Relaxed structures: AgIrS2

In AgIrS2, every Ag atom was replaced by K or Au. Each began in the structure of AgIrS2, and the atoms and the lattice relaxed within its symmetry.

AgIrS2 (R-3m), relaxed in PBEsol (GPAW):
{"group": "R-3m", "cell": {"a": 3.551, "c": 21.043}, "sites": [["Ag", "3a", 0, 0, 0], ["Ir", "3b", 0, 0, 0.5], ["S", "6c", 0, 0, 0.1118]]}

AgIrS2 (R-3m), relaxed in LDA (VASP):
{"group": "R-3m", "cell": {"a": 3.538, "c": 20.894}, "sites": [["Ag", "3a", 0, 0, 0], ["Ir", "3b", 0, 0, 0.5], ["S", "6c", 0, 0, 0.1113]]}

AgIrS2 (R-3m), relaxed in MS-B86bl (VASP):
{"group": "R-3m", "cell": {"a": 3.586, "c": 21.184}, "sites": [["Ag", "3a", 0, 0, 0], ["Ir", "3b", 0, 0, 0.5], ["S", "6c", 0, 0, 0.1124]]}

AgIrS2 (R-3m), relaxed in optB88-vdW (SIESTA):
{"group": "R-3m", "cell": {"a": 3.575, "c": 21.656}, "sites": [["Ag", "3a", 0, 0, 0], ["Ir", "3b", 0, 0, 0.5], ["S", "6c", 0, 0, 0.1114]]}

KIrS2 (R-3m), unstable to distortion according to a learned potential, relaxed in PBEsol (GPAW):
{"group": "R-3m", "cell": {"a": 3.659, "c": 24.283}, "sites": [["Ir", "3b", 0, 0, 0.5], ["K", "3a", 0, 0, 0], ["S", "6c", 0, 0, 0.1212]]}

KIrS2 (R-3m), unstable to distortion according to a learned potential, relaxed in LDA (VASP):
{"group": "R-3m", "cell": {"a": 3.64, "c": 24.193}, "sites": [["Ir", "3b", 0, 0, 0.5], ["K", "3a", 0, 0, 0], ["S", "6c", 0, 0, 0.1209]]}

KIrS2 (R-3m), unstable to distortion according to a learned potential, relaxed in MS-B86bl (VASP):
{"group": "R-3m", "cell": {"a": 3.697, "c": 24.503}, "sites": [["Ir", "3b", 0, 0, 0.5], ["K", "3a", 0, 0, 0], ["S", "6c", 0, 0, 0.1217]]}

KIrS2 (R-3m), unstable to distortion according to a learned potential, relaxed in optB88-vdW (SIESTA):
{"group": "R-3m", "cell": {"a": 3.68, "c": 24.749}, "sites": [["Ir", "3b", 0, 0, 0.5], ["K", "3a", 0, 0, 0], ["S", "6c", 0, 0, 0.1199]]}

AuIrS2 (R-3m), relaxed in r2SCAN (our DFT code):
{"group": "R-3m", "cell": {"a": 3.581, "c": 20.761}, "sites": [["Au", "3a", 0, 0, 0], ["Ir", "3b", 0, 0, 0.5], ["S", "6c", 0, 0, 0.1109]]}

AuIrS2 (R-3m), relaxed in PBEsol (GPAW):
{"group": "R-3m", "cell": {"a": 3.557, "c": 20.721}, "sites": [["Au", "3a", 0, 0, 0], ["Ir", "3b", 0, 0, 0.5], ["S", "6c", 0, 0, 0.1115]]}

AuIrS2 (R-3m), relaxed in LDA (VASP):
{"group": "R-3m", "cell": {"a": 3.544, "c": 20.534}, "sites": [["Au", "3a", 0, 0, 0], ["Ir", "3b", 0, 0, 0.5], ["S", "6c", 0, 0, 0.1109]]}

AuIrS2 (R-3m), relaxed in MS-B86bl (VASP):
{"group": "R-3m", "cell": {"a": 3.594, "c": 20.608}, "sites": [["Au", "3a", 0, 0, 0], ["Ir", "3b", 0, 0, 0.5], ["S", "6c", 0, 0, 0.1115]]}

AuIrS2 (R-3m), relaxed in optB88-vdW (SIESTA):
{"group": "R-3m", "cell": {"a": 3.588, "c": 21.157}, "sites": [["Au", "3a", 0, 0, 0], ["Ir", "3b", 0, 0, 0.5], ["S", "6c", 0, 0, 0.1109]]}

AuIrS2 (R-3m), held on the lattice of AgIrS2, relaxed in r2SCAN (our DFT code):
{"group": "R-3m", "cell": {"a": 3.571, "c": 21.303}, "sites": [["Au", "3a", 0, 0, 0], ["Ir", "3b", 0, 0, 0.5], ["S", "6c", 0, 0, 0.1105]]}

AuIrS2 (R-3m), held on the lattice of AgIrS2, relaxed in PBEsol (GPAW):
{"group": "R-3m", "cell": {"a": 3.551, "c": 21.043}, "sites": [["Au", "3a", 0, 0, 0], ["Ir", "3b", 0, 0, 0.5], ["S", "6c", 0, 0, 0.1112]]}

AuIrS2 (R-3m), held on the lattice of AgIrS2, relaxed in LDA (VASP):
{"group": "R-3m", "cell": {"a": 3.538, "c": 20.892}, "sites": [["Au", "3a", 0, 0, 0], ["Ir", "3b", 0, 0, 0.5], ["S", "6c", 0, 0, 0.1105]]}

AuIrS2 (R-3m), held on the lattice of AgIrS2, relaxed in MS-B86bl (VASP):
{"group": "R-3m", "cell": {"a": 3.586, "c": 21.185}, "sites": [["Au", "3a", 0, 0, 0], ["Ir", "3b", 0, 0, 0.5], ["S", "6c", 0, 0, 0.1111]]}

AuIrS2 (R-3m), held on the lattice of AgIrS2, relaxed in optB88-vdW (SIESTA):
{"group": "R-3m", "cell": {"a": 3.575, "c": 21.655}, "sites": [["Au", "3a", 0, 0, 0], ["Ir", "3b", 0, 0, 0.5], ["S", "6c", 0, 0, 0.1106]]}
